Computed properties of AgAlSTe (Cc)

The starting structure is a calculated one from the Open Quantum Materials Database.

How was it computed?
r2SCAN: meta-GGA DFT (our DFT code), gave the structure
G0W0@r2SCAN: many-body GW (VASP), at the r2SCAN geometry
PBEsol: plane-wave DFT (our DFT code), relaxed for itself

Computing times, on virtual CPUs of a shared AMD EPYC server
Method | k-points | One run
r2SCAN (our DFT code) | 5×5×5 | 98 s on 1 CPU
PBEsol (our DFT code) | 5×5×5 | 60 s on 1 CPU
r2SCAN+D3(BJ)+SOC (our DFT code) | 5×5×5 | 1.7 min on 2 CPUs
DD-r2SCANH (VASP) | 3×3×3 | not given
HSE06 (VASP) | 3×3×3 | not given
G0W0@r2SCAN (VASP) | 3×3×3 | not given
evGW@r2SCAN (VASP) | 2×2×2 | not given
One run is the wall time to compute the 8-atom cell from scratch, at fixed geometry with those k-points, plus any analysis of its bands, orbitals and charges, which differs between methods. One run of DD-r2SCANH (VASP) leaves out the run for its permittivity. Semilocal runs correct the energies, forces and stresses of HSE06 (VASP) for a coarse k-mesh, and a single run's time leaves them out.

The G0W0@r2SCAN gap is rough, as its basis and k-mesh aren't fully converged. Spin-orbit coupling is left out of the properties listed below, though the crystal holds Te. The formation energy's elemental references include the S8 molecule.

What does the calculation predict?
Property | r2SCAN | G0W0@r2SCAN | PBEsol
Band gap (eV) | 1.94 | 2.58 | 1.29
Formation energy (eV/atom) | −0.654 | n/a | −0.503
Volume per atom (Å³) | 25.61 | n/a | 24.86
Mean static permittivity | 8.9 | n/a | n/a
Bulk modulus (GPa) | n/a | n/a | 59

In r2SCAN the gap is direct; the valence edge is mainly Te p, S p and Ag d; the conduction edge is mainly Ag s and Al s. evGW@r2SCAN tends to overestimate gaps. The self-consistent evGW@r2SCAN in the program VASP gives a band gap of 2.81 eV.

What is known of its stability?
At 0 K, r2SCAN finds no imaginary vibration at the zone centre.

Where are the atoms?
data_AgAlSTe
_symmetry_space_group_name_H-M 'Cc'
_symmetry_Int_Tables_number 9
_cell_length_a 8.548
_cell_length_b 8.58
_cell_length_c 6.875
_cell_angle_alpha 90
_cell_angle_beta 125.65
_cell_angle_gamma 90
loop_
_atom_site_label
_atom_site_fract_x
_atom_site_fract_y
_atom_site_fract_z
Al1 0.4617 0.1081 0.0026
S1 0.3667 0.1005 0.2509
Ag1 0.4999 0.648 0.0001
Te1 0.3366 0.6351 0.2536